Relaxed structures: CrRuIrGa

Films of CrRuIrGa with (110) faces were cut to different thicknesses. Each has the bulk's composition, and bare surfaces. The in-plane lattice was held at the bulk's, and all atoms relaxed.

CrRuIrGa (F-43m), spin-polarized, not the ground state, relaxed in r2SCAN:
{"group": "F-43m", "cell": {"a": 5.994}, "sites": [["Cr", "4a", 0, 0, 0], ["Ga", "4b", 0, 0, 0.5], ["Ir", "4d", 0.25, 0.25, 0.75], ["Ru", "4c", 0.25, 0.25, 0.25]]}

The (110) surface of CrRuIrGa (F-43m), 4.2 Å film, spin-polarized, not the ground state, relaxed in PBEsol:
8
Lattice="5.965 0 0 0 4.2179 0 0 0 15.109" pbc="T T F"
Ga 0.027 2.109 6.134
Ir 1.589 0 6.626
Ru 4.449 0 6.601
Cr 2.882 2.109 6.79
Cr 5.865 0 8.319
Ru 1.466 2.109 8.508
Ir 4.572 2.109 8.483
Ga 3.01 0 8.975

The (110) surface of CrRuIrGa (F-43m), 4.2 Å film, spin-polarized, not the ground state, relaxed in r2SCAN (doubtful):
8
Lattice="5.9945 0 0 0 4.2387 0 0 0 15.109" pbc="T T F"
Ga 0.002 2.119 6.27
Cr 3.019 2.119 6.386
Ir 1.434 0 6.65
Ru 4.536 0 6.665
Ru 1.539 2.119 8.444
Ir 4.431 2.119 8.459
Cr 0.022 0 8.723
Ga 2.999 0 8.839

The (110) surface of CrRuIrGa (F-43m), 6.3 Å film, spin-polarized, not the ground state, relaxed in PBEsol:
12
Lattice="5.965 0 0 0 4.2179 0 0 0 17.218" pbc="T T F"
Ga 0.038 2.109 6.212
Ir 1.47 0 6.636
Ru 4.539 0 6.631
Cr 2.97 2.109 6.58
Ga 2.975 0 8.609
Cr 5.865 0 8.609
Ru 1.43 2.109 8.609
Ir 4.502 2.109 8.609
Ir 1.47 0 10.582
Ru 4.539 0 10.587
Cr 2.97 2.109 10.638
Ga 0.038 2.109 11.006

The (110) surface of CrRuIrGa (F-43m), 6.3 Å film, spin-polarized, not the ground state, relaxed in r2SCAN (doubtful):
12
Lattice="5.9945 0 0 0 4.2387 0 0 0 17.218" pbc="T T F"
Ga 0.019 2.119 6.306
Cr 3.01 2.119 6.503
Ir 1.458 0 6.612
Ru 4.53 0 6.603
Ga 2.997 0 8.609
Cr 5.966 0 8.609
Ru 1.476 2.119 8.609
Ir 4.497 2.119 8.609
Ir 1.458 0 10.606
Ru 4.53 0 10.615
Cr 3.01 2.119 10.715
Ga 0.019 2.119 10.912

The (110) surface of CrRuIrGa (F-43m), 8.4 Å film, spin-polarized, not the ground state, relaxed in PBEsol:
16
Lattice="5.965 0 0 0 4.2179 0 0 0 19.3269" pbc="T T F"
Ga 0.028 2.109 6.224
Cr 2.988 2.109 6.523
Ir 1.478 0 6.635
Ru 4.516 0 6.647
Cr 5.936 0 8.602
Ru 1.47 2.109 8.577
Ir 4.469 2.109 8.585
Ga 2.974 0 8.651
Ir 1.487 0 10.742
Cr 2.954 2.109 10.725
Ga 5.957 2.109 10.676
Ru 4.453 0 10.75
Ru 1.533 2.109 12.68
Ir 4.46 2.109 12.692
Cr 0.006 0 12.804
Ga 3.011 0 13.103

The (110) surface of CrRuIrGa (F-43m), 8.4 Å film, spin-polarized, not the ground state, relaxed in r2SCAN (doubtful):
16
Lattice="5.9945 0 0 0 4.2387 0 0 0 19.3269" pbc="T T F"
Ga 0.021 2.119 6.274
Cr 3.013 2.119 6.468
Ir 1.457 0 6.612
Ru 4.541 0 6.613
Ga 2.991 0 8.637
Cr 5.979 0 8.623
Ru 1.485 2.119 8.566
Ir 4.492 2.119 8.575
Cr 2.981 2.119 10.703
Ga 5.989 2.119 10.69
Ir 1.495 0 10.752
Ru 4.482 0 10.761
Ru 1.543 2.119 12.714
Ir 4.454 2.119 12.715
Cr 0.015 0 12.859
Ga 3.018 0 13.053

The (110) surface of CrRuIrGa (F-43m), 10.5 Å film, spin-polarized, not the ground state, relaxed in PBEsol:
20
Lattice="5.965 0 0 0 4.2179 0 0 0 21.4359" pbc="T T F"
Ga 0.043 2.109 6.233
Cr 2.997 2.109 6.534
Ir 1.504 0 6.624
Ru 4.516 0 6.639
Cr 5.932 0 8.544
Ru 1.462 2.109 8.604
Ir 4.47 2.109 8.62
Ga 2.971 0 8.653
Ir 1.457 0 10.718
Ru 4.474 0 10.718
Cr 2.957 2.109 10.718
Ga 5.954 2.109 10.718
Ga 2.971 0 12.783
Ru 1.462 2.109 12.832
Ir 4.47 2.109 12.816
Cr 5.932 0 12.891
Ir 1.504 0 14.812
Ru 4.516 0 14.797
Cr 2.997 2.109 14.902
Ga 0.043 2.109 15.203

The (110) surface of CrRuIrGa (F-43m), 10.5 Å film, spin-polarized, not the ground state, relaxed in r2SCAN (doubtful):
20
Lattice="5.9945 0 0 0 4.2387 0 0 0 21.4359" pbc="T T F"
Ga 0.021 2.119 6.293
Cr 3.018 2.119 6.466
Ir 1.465 0 6.596
Ru 4.534 0 6.598
Ga 2.994 0 8.614
Cr 5.981 0 8.587
Ru 1.488 2.119 8.586
Ir 4.492 2.119 8.599
Ir 1.492 0 10.718
Ru 4.488 0 10.718
Cr 2.985 2.119 10.718
Ga 5.99 2.119 10.718
Ga 2.994 0 12.822
Cr 5.981 0 12.848
Ru 1.488 2.119 12.85
Ir 4.492 2.119 12.837
Ir 1.465 0 14.84
Ru 4.534 0 14.838
Cr 3.018 2.119 14.969
Ga 0.021 2.119 15.142
